Relaxed structures: Fe5Pt2Ni3

The amount of Ru in Fe5Pt2Ni3 was varied, by putting it in place of one Fe atom (next to 4 Fe and 8 Pt) in cells of 20 and 10 atoms. In each cell the atoms and the lattice relaxed.

Ru substituting for Fe (next to 4 Fe and 8 Pt) in Fe5Pt2Ni3 (P4/mmm), 10% Ru, spin-polarized, relaxed in PBEsol (VASP):
{"group": "I4/mmm", "cell": {"a": 3.669, "c": 35.718}, "sites": [["Fe", "2b", 0, 0, 0.5], ["Fe", "4e", 0, 0, 0.1096], ["Fe", "4e", 0, 0, 0.2031], ["Fe", "4e", 0, 0, 0.2969], ["Fe", "4e", 0, 0, 0.3907], ["Ni", "4d", 0, 0.5, 0.25], ["Ni", "8g", 0, 0.5, 0.1563], ["Pt", "8g", 0, 0.5, 0.0553], ["Ru", "2a", 0, 0, 0]]}

Ru substituting for Fe (next to 4 Fe and 8 Pt) in Fe5Pt2Ni3 (P4/mmm), 20% Ru, spin-polarized, relaxed in PBEsol (VASP):
10
Lattice="-2.6071 0 0 0 -2.6071 0 0 0 17.8319" pbc="T T T"
Ru 0 0 0
Pt -1.304 -1.304 1.997
Fe 0 0 3.929
Ni -1.304 -1.304 5.589
Fe 0 0 7.252
Ni -1.304 -1.304 8.916
Fe 0 0 10.58
Ni -1.304 -1.304 12.243
Fe 0 0 13.903
Pt -1.304 -1.304 15.835
